Relaxed structures: Nb5Pd2

In Nb5Pd2, every Pd atom was replaced by Co, Ni, Cu or Pt. Each began in the structure of Nb5Pd2, and the atoms and the lattice relaxed within its symmetry.

Nb5Pd2 (I4/mmm), relaxed in PBEsol (our DFT code):
{"group": "I4/mmm", "cell": {"a": 3.279, "c": 21.766}, "sites": [["Nb", "2a", 0, 0, 0], ["Nb", "4e", 0, 0, 0.1503], ["Nb", "4e", 0, 0, 0.4256], ["Pd", "4e", 0, 0, 0.2859]]}

Nb5Pd2 (I4/mmm), relaxed in rMS-RPBEl (VASP):
{"group": "I4/mmm", "cell": {"a": 3.297, "c": 21.925}, "sites": [["Nb", "2a", 0, 0, 0], ["Nb", "4e", 0, 0, 0.1505], ["Nb", "4e", 0, 0, 0.4257], ["Pd", "4e", 0, 0, 0.2862]]}

Nb5Pd2 (I4/mmm), relaxed in HSE06 (our DFT code):
{"group": "I4/mmm", "cell": {"a": 3.289, "c": 21.976}, "sites": [["Nb", "2a", 0, 0, 0], ["Nb", "4e", 0, 0, 0.1494], ["Nb", "4e", 0, 0, 0.4261], ["Pd", "4e", 0, 0, 0.2868]]}

Nb5Pd2 (I4/mmm), relaxed in HSEsol (our DFT code):
{"group": "I4/mmm", "cell": {"a": 3.267, "c": 21.771}, "sites": [["Nb", "2a", 0, 0, 0], ["Nb", "4e", 0, 0, 0.1499], ["Nb", "4e", 0, 0, 0.4259], ["Pd", "4e", 0, 0, 0.2863]]}

Nb5Co2 (I4/mmm), relaxed in PBEsol (our DFT code):
{"group": "I4/mmm", "cell": {"a": 3.195, "c": 21.143}, "sites": [["Co", "4e", 0, 0, 0.2837], ["Nb", "2a", 0, 0, 0], ["Nb", "4e", 0, 0, 0.1612], ["Nb", "4e", 0, 0, 0.4233]]}

Nb5Co2 (I4/mmm), relaxed in HSE06 (our DFT code):
{"group": "I4/mmm", "cell": {"a": 3.205, "c": 21.273}, "sites": [["Co", "4e", 0, 0, 0.2855], ["Nb", "2a", 0, 0, 0], ["Nb", "4e", 0, 0, 0.1627], ["Nb", "4e", 0, 0, 0.4246]]}

Nb5Co2 (I4/mmm), relaxed in HSEsol (our DFT code):
{"group": "I4/mmm", "cell": {"a": 3.182, "c": 21.09}, "sites": [["Co", "4e", 0, 0, 0.2851], ["Nb", "2a", 0, 0, 0], ["Nb", "4e", 0, 0, 0.1629], ["Nb", "4e", 0, 0, 0.4244]]}

Nb5Ni2 (I4/mmm), relaxed in PBEsol (our DFT code):
{"group": "I4/mmm", "cell": {"a": 3.203, "c": 21.232}, "sites": [["Nb", "2a", 0, 0, 0], ["Nb", "4e", 0, 0, 0.1588], ["Nb", "4e", 0, 0, 0.4225], ["Ni", "4e", 0, 0, 0.2811]]}

Nb5Ni2 (I4/mmm), relaxed in HSE06 (our DFT code):
{"group": "I4/mmm", "cell": {"a": 3.203, "c": 21.559}, "sites": [["Nb", "2a", 0, 0, 0], ["Nb", "4e", 0, 0, 0.1598], ["Nb", "4e", 0, 0, 0.4228], ["Ni", "4e", 0, 0, 0.2811]]}

Nb5Ni2 (I4/mmm), relaxed in HSEsol (our DFT code):
{"group": "I4/mmm", "cell": {"a": 3.18, "c": 21.366}, "sites": [["Nb", "2a", 0, 0, 0], ["Nb", "4e", 0, 0, 0.16], ["Nb", "4e", 0, 0, 0.4227], ["Ni", "4e", 0, 0, 0.2809]]}

Nb5Cu2 (I4/mmm), relaxed in HSE06 (our DFT code):
{"group": "I4/mmm", "cell": {"a": 3.299, "c": 21.046}, "sites": [["Cu", "4e", 0, 0, 0.2791], ["Nb", "2a", 0, 0, 0], ["Nb", "4e", 0, 0, 0.1505], ["Nb", "4e", 0, 0, 0.4213]]}

Nb5Cu2 (I4/mmm), relaxed in HSEsol (our DFT code):
{"group": "I4/mmm", "cell": {"a": 3.27, "c": 20.887}, "sites": [["Cu", "4e", 0, 0, 0.2788], ["Nb", "2a", 0, 0, 0], ["Nb", "4e", 0, 0, 0.1512], ["Nb", "4e", 0, 0, 0.4212]]}

Nb5Pt2 (I4/mmm), relaxed in PBEsol (our DFT code):
{"group": "I4/mmm", "cell": {"a": 3.317, "c": 21.545}, "sites": [["Nb", "2a", 0, 0, 0], ["Nb", "4e", 0, 0, 0.1519], ["Nb", "4e", 0, 0, 0.4264], ["Pt", "4e", 0, 0, 0.2872]]}

Nb5Pt2 (I4/mmm), relaxed in rMS-RPBEl (VASP):
{"group": "I4/mmm", "cell": {"a": 3.334, "c": 21.613}, "sites": [["Nb", "2a", 0, 0, 0], ["Nb", "4e", 0, 0, 0.1527], ["Nb", "4e", 0, 0, 0.4263], ["Pt", "4e", 0, 0, 0.2868]]}

Nb5Pt2 (I4/mmm), relaxed in HSE06 (our DFT code):
{"group": "I4/mmm", "cell": {"a": 3.327, "c": 21.714}, "sites": [["Nb", "2a", 0, 0, 0], ["Nb", "4e", 0, 0, 0.1523], ["Nb", "4e", 0, 0, 0.427], ["Pt", "4e", 0, 0, 0.2879]]}

Nb5Pt2 (I4/mmm), relaxed in HSEsol (our DFT code):
{"group": "I4/mmm", "cell": {"a": 3.304, "c": 21.553}, "sites": [["Nb", "2a", 0, 0, 0], ["Nb", "4e", 0, 0, 0.1523], ["Nb", "4e", 0, 0, 0.4269], ["Pt", "4e", 0, 0, 0.2875]]}

Nb5Ni2 (I4/mmm), held on the lattice of Nb5Pd2, relaxed in r2SCAN (our DFT code):
{"group": "I4/mmm", "cell": {"a": 3.302, "c": 22.024}, "sites": [["Nb", "2a", 0, 0, 0], ["Nb", "4e", 0, 0, 0.1596], ["Nb", "4e", 0, 0, 0.4226], ["Ni", "4e", 0, 0, 0.2816]]}

Nb5Ni2 (I4/mmm), held on the lattice of Nb5Pd2, relaxed in PBEsol (our DFT code):
{"group": "I4/mmm", "cell": {"a": 3.279, "c": 21.767}, "sites": [["Nb", "2a", 0, 0, 0], ["Nb", "4e", 0, 0, 0.159], ["Nb", "4e", 0, 0, 0.4226], ["Ni", "4e", 0, 0, 0.2816]]}

Nb5Ni2 (I4/mmm), held on the lattice of Nb5Pd2, relaxed in HSE06 (our DFT code):
{"group": "I4/mmm", "cell": {"a": 3.289, "c": 21.981}, "sites": [["Nb", "2a", 0, 0, 0], ["Nb", "4e", 0, 0, 0.1597], ["Nb", "4e", 0, 0, 0.4229], ["Ni", "4e", 0, 0, 0.282]]}

Nb5Ni2 (I4/mmm), held on the lattice of Nb5Pd2, relaxed in HSEsol (our DFT code):
{"group": "I4/mmm", "cell": {"a": 3.267, "c": 21.774}, "sites": [["Nb", "2a", 0, 0, 0], ["Nb", "4e", 0, 0, 0.1601], ["Nb", "4e", 0, 0, 0.4228], ["Ni", "4e", 0, 0, 0.2816]]}
